Relaxed structures: CrS2

In CrS2, every Cr atom was replaced by Mn, Nb or Ta. Each began in the structure of CrS2, and the atoms and the lattice relaxed within its symmetry.

CrS2 (Fmm2), relaxed in rev-vdW-DF2 (VASP):
{"group": "Fmm2", "cell": {"a": 3.034, "b": 12.252, "c": 5.232}, "sites": [["Cr", "4a", 0, 0, 0.0008], ["S", "8c", 0, 0.1199, 0.6671]]}

CrS2 (Fmm2), relaxed in vdW-DF-cx (SIESTA):
{"group": "Fmm2", "cell": {"a": 3.028, "b": 12.099, "c": 5.215}, "sites": [["Cr", "4a", 0, 0, 0.0008], ["S", "8c", 0, 0.1222, 0.6671]]}

MnS2 (Fmm2), spin-polarized, unstable to distortion according to a learned potential, relaxed in rev-vdW-DF2 (VASP):
{"group": "Fmm2", "cell": {"a": 3.086, "b": 11.79, "c": 5.295}, "sites": [["Mn", "4a", 0, 0, 0.0011], ["S", "8c", 0, 0.1203, 0.6669]]}

MnS2 (Fmm2), spin-polarized, unstable to distortion according to a learned potential, relaxed in vdW-DF-cx (SIESTA):
{"group": "Fmm2", "cell": {"a": 3.086, "b": 11.624, "c": 5.284}, "sites": [["Mn", "4a", 0, 0, 0.0013], ["S", "8c", 0, 0.1232, 0.6669]]}

NbS2 (Fmm2), unstable to distortion according to a learned potential, relaxed in rev-vdW-DF2 (VASP):
{"group": "Fmm2", "cell": {"a": 3.334, "b": 12.185, "c": 5.733}, "sites": [["Nb", "4a", 0, 0, 0.0014], ["S", "8c", 0, 0.1287, 0.6668]]}

NbS2 (Fmm2), unstable to distortion according to a learned potential, relaxed in vdW-DF-cx (SIESTA):
{"group": "Fmm2", "cell": {"a": 3.328, "b": 12.09, "c": 5.727}, "sites": [["Nb", "4a", 0, 0, 0.0012], ["S", "8c", 0, 0.1302, 0.6669]]}

TaS2 (Fmm2), unstable to distortion according to a learned potential, relaxed in rev-vdW-DF2 (VASP):
{"group": "Fmm2", "cell": {"a": 3.327, "b": 12.308, "c": 5.731}, "sites": [["S", "8c", 0, 0.1275, 0.6671], ["Ta", "4a", 0, 0, 0.0009]]}

TaS2 (Fmm2), unstable to distortion according to a learned potential, relaxed in vdW-DF-cx (SIESTA):
{"group": "Fmm2", "cell": {"a": 3.317, "b": 12.152, "c": 5.713}, "sites": [["S", "8c", 0, 0.1293, 0.667], ["Ta", "4a", 0, 0, 0.0009]]}

TaS2 (Fmm2), held on the lattice of CrS2, relaxed in rev-vdW-DF2 (VASP):
{"group": "Fmm2", "cell": {"a": 3.034, "b": 12.253, "c": 5.232}, "sites": [["S", "8c", 0, 0.1365, 0.6666], ["Ta", "4a", 0, 0, 0.0017]]}

TaS2 (Fmm2), held on the lattice of CrS2, relaxed in vdW-DF-cx (SIESTA):
{"group": "Fmm2", "cell": {"a": 3.028, "b": 12.099, "c": 5.215}, "sites": [["S", "8c", 0, 0.1385, 0.6665], ["Ta", "4a", 0, 0, 0.002]]}
